Relaxed structures: MnFePd2Ni4

In MnFePd2Ni4, one Pd atom in 8 (next to 2 Fe, 2 Mn, 6 Ni and 2 Pd) was replaced by Ag or Cd. All runs used one cell of 32 atoms, in which the atoms and the lattice relaxed.

MnFePd2Ni4 (Pmm2), spin-polarized, relaxed in PBEsol:
{"group": "Pmm2", "cell": {"a": 3.621, "b": 3.637, "c": 7.243}, "sites": [["Fe", "1b", 0, 0.5, 0.5113], ["Mn", "1b", 0, 0.5, 0.9903], ["Ni", "1a", 0, 0, 0.2438], ["Ni", "1a", 0, 0, 0.7561], ["Ni", "1c", 0.5, 0, 0.991], ["Ni", "1d", 0.5, 0.5, 0.7558], ["Pd", "1c", 0.5, 0, 0.5091], ["Pd", "1d", 0.5, 0.5, 0.2425]]}

Ag substituting for Pd (next to 2 Fe, 2 Mn, 6 Ni and 2 Pd) in MnFePd2Ni4 (Pmm2), 1 in 8, spin-polarized, relaxed in PBEsol:
{"group": "Fmm2", "cell": {"a": 7.267, "b": 14.526, "c": 14.528}, "sites": [["Ag", "4a", 0, 0, 0.5037], ["Fe", "8c", 0, 0.1252, 0.8696], ["Fe", "8c", 0, 0.1261, 0.3669], ["Mn", "8c", 0, 0.1254, 0.1298], ["Mn", "8c", 0, 0.1261, 0.6312], ["Ni", "4a", 0, 0, 0.2475], ["Ni", "4a", 0, 0, 0.7464], ["Ni", "8b", 0.25, 0.25, 0.1296], ["Ni", "8c", 0, 0.2498, 0.2474], ["Ni", "8d", 0.2477, 0, 0.1302], ["Ni", "16e", 0.2472, 0.1258, 0.0031], ["Ni", "16e", 0.25, 0.1252, 0.2471], ["Pd", "4a", 0, 0, 0.0038], ["Pd", "8b", 0.25, 0.25, 0.3705], ["Pd", "8c", 0, 0.2486, 0.5038], ["Pd", "8d", 0.2494, 0, 0.8698]]}

Ag substituting for Pd (next to 2 Fe, 2 Mn, 6 Ni and 2 Pd) in MnFePd2Ni4 (Pmm2), 1 in 8, spin-polarized, relaxed in r2SCAN:
{"group": "Fmm2", "cell": {"a": 7.34, "b": 14.64, "c": 14.686}, "sites": [["Ag", "4a", 0, 0, 0.2534], ["Fe", "8c", 0, 0.1251, 0.6198], ["Fe", "8c", 0, 0.1262, 0.1166], ["Mn", "8c", 0, 0.1256, 0.88], ["Mn", "8c", 0, 0.1261, 0.3813], ["Ni", "4a", 0, 0, 0.497], ["Ni", "4a", 0, 0, 0.9977], ["Ni", "8b", 0.25, 0.25, 0.3794], ["Ni", "8c", 0, 0.25, 0.4977], ["Ni", "8d", 0.2476, 0, 0.8802], ["Ni", "16e", 0.2475, 0.1259, 0.7528], ["Ni", "16e", 0.2499, 0.1252, 0.4976], ["Pd", "4a", 0, 0, 0.7535], ["Pd", "8b", 0.25, 0.25, 0.1202], ["Pd", "8c", 0, 0.2486, 0.2534], ["Pd", "8d", 0.2497, 0, 0.6198]]}

Cd substituting for Pd (next to 2 Fe, 2 Mn, 6 Ni and 2 Pd) in MnFePd2Ni4 (Pmm2), 1 in 8, spin-polarized, relaxed in PBEsol:
{"group": "Fmm2", "cell": {"a": 7.268, "b": 14.555, "c": 14.564}, "sites": [["Cd", "4a", 0, 0, 0.2532], ["Fe", "8c", 0, 0.1252, 0.6198], ["Fe", "8c", 0, 0.1272, 0.1148], ["Mn", "8c", 0, 0.1257, 0.8799], ["Mn", "8c", 0, 0.1273, 0.3825], ["Ni", "4a", 0, 0, 0.4959], ["Ni", "4a", 0, 0, 0.9979], ["Ni", "8b", 0.25, 0.25, 0.3796], ["Ni", "8c", 0, 0.2498, 0.9977], ["Ni", "8d", 0.2472, 0, 0.8808], ["Ni", "16e", 0.2456, 0.1265, 0.7532], ["Ni", "16e", 0.25, 0.1253, 0.9971], ["Pd", "4a", 0, 0, 0.754], ["Pd", "8b", 0.25, 0.25, 0.1207], ["Pd", "8c", 0, 0.2477, 0.2537], ["Pd", "8d", 0.2491, 0, 0.6194]]}

Cd substituting for Pd (next to 2 Fe, 2 Mn, 6 Ni and 2 Pd) in MnFePd2Ni4 (Pmm2), 1 in 8, spin-polarized, relaxed in r2SCAN:
{"group": "Fmm2", "cell": {"a": 7.332, "b": 14.687, "c": 14.728}, "sites": [["Cd", "4a", 0, 0, 0.2529], ["Fe", "8c", 0, 0.1252, 0.6199], ["Fe", "8c", 0, 0.1273, 0.1143], ["Mn", "8c", 0, 0.1259, 0.8801], ["Mn", "8c", 0, 0.1271, 0.3826], ["Ni", "4a", 0, 0, 0.4962], ["Ni", "4a", 0, 0, 0.9981], ["Ni", "8b", 0.25, 0.25, 0.3795], ["Ni", "8c", 0, 0.2498, 0.9979], ["Ni", "8d", 0.2467, 0, 0.8807], ["Ni", "16e", 0.2458, 0.1267, 0.7528], ["Ni", "16e", 0.2497, 0.1253, 0.4979], ["Pd", "4a", 0, 0, 0.7539], ["Pd", "8b", 0.25, 0.25, 0.1203], ["Pd", "8c", 0, 0.2474, 0.2534], ["Pd", "8d", 0.2494, 0, 0.6193]]}
